Relaxed structures: SrMgPd2Zn

In SrMgPd2Zn, every Sr atom was replaced by Ca, Ba or La. Each began in the structure of SrMgPd2Zn, and the atoms and the lattice relaxed within its symmetry.

CaMgPd2Zn (I-4m2), relaxed in PBEsol:
{"group": "I-4m2", "cell": {"a": 4.028, "c": 11.786}, "sites": [["Ca", "2a", 0, 0, 0], ["Mg", "2c", 0, 0.5, 0.25], ["Pd", "4e", 0, 0, 0.389], ["Zn", "2d", 0, 0.5, 0.75]]}

CaMgPd2Zn (I-4m2), relaxed in r2SCAN+SOC:
{"group": "I-4m2", "cell": {"a": 4.072, "c": 11.751}, "sites": [["Ca", "2a", 0, 0, 0], ["Mg", "2c", 0, 0.5, 0.25], ["Pd", "4e", 0, 0, 0.3879], ["Zn", "2d", 0, 0.5, 0.75]]}

BaMgPd2Zn (I-4m2), relaxed in PBEsol (doubtful: two programs disagree under PBEsol):
{"group": "I-4m2", "cell": {"a": 4.294, "c": 11.563}, "sites": [["Ba", "2a", 0, 0, 0], ["Mg", "2c", 0, 0.5, 0.25], ["Pd", "4e", 0, 0, 0.3815], ["Zn", "2d", 0, 0.5, 0.75]]}

BaMgPd2Zn (I-4m2), relaxed in r2SCAN+SOC:
{"group": "I-4m2", "cell": {"a": 4.349, "c": 11.633}, "sites": [["Ba", "2a", 0, 0, 0], ["Mg", "2c", 0, 0.5, 0.25], ["Pd", "4e", 0, 0, 0.3794], ["Zn", "2d", 0, 0.5, 0.75]]}

LaMgPd2Zn (I-4m2), relaxed in r2SCAN+SOC:
{"group": "I-4m2", "cell": {"a": 4.073, "c": 12.202}, "sites": [["La", "2a", 0, 0, 0], ["Mg", "2c", 0, 0.5, 0.25], ["Pd", "4e", 0, 0, 0.3882], ["Zn", "2d", 0, 0.5, 0.75]]}

LaMgPd2Zn (I-4m2), held on the lattice of SrMgPd2Zn, relaxed in r2SCAN:
{"group": "I-4m2", "cell": {"a": 4.238, "c": 11.554}, "sites": [["La", "2a", 0, 0, 0], ["Mg", "2c", 0, 0.5, 0.25], ["Pd", "4e", 0, 0, 0.3843], ["Zn", "2d", 0, 0.5, 0.75]]}

LaMgPd2Zn (I-4m2), held on the lattice of SrMgPd2Zn, relaxed in PBEsol:
{"group": "I-4m2", "cell": {"a": 4.194, "c": 11.536}, "sites": [["La", "2a", 0, 0, 0], ["Mg", "2c", 0, 0.5, 0.25], ["Pd", "4e", 0, 0, 0.3857], ["Zn", "2d", 0, 0.5, 0.75]]}

LaMgPd2Zn (I-4m2), held on the lattice of SrMgPd2Zn, relaxed in r2SCAN+SOC:
{"group": "I-4m2", "cell": {"a": 4.238, "c": 11.549}, "sites": [["La", "2a", 0, 0, 0], ["Mg", "2c", 0, 0.5, 0.25], ["Pd", "4e", 0, 0, 0.3844], ["Zn", "2d", 0, 0.5, 0.75]]}
